Relaxed structures: TiRu

In TiRu, every Ti atom was replaced by Al, Si or Ta. Each began in the structure of TiRu, and the atoms and the lattice relaxed within its symmetry.

TiRu (Pm-3m), relaxed in MS2 (VASP):
{"group": "Pm-3m", "cell": {"a": 3.067}, "sites": [["Ru", "1b", 0.5, 0.5, 0.5], ["Ti", "1a", 0, 0, 0]]}

AlRu (Pm-3m), held on the lattice of TiRu, relaxed in PBE (Quantum ESPRESSO):
{"group": "Pm-3m", "cell": {"a": 3.081}, "sites": [["Al", "1a", 0, 0, 0], ["Ru", "1b", 0.5, 0.5, 0.5]]}

AlRu (Pm-3m), held on the lattice of TiRu, relaxed in MS2 (VASP):
{"group": "Pm-3m", "cell": {"a": 3.067}, "sites": [["Al", "1a", 0, 0, 0], ["Ru", "1b", 0.5, 0.5, 0.5]]}
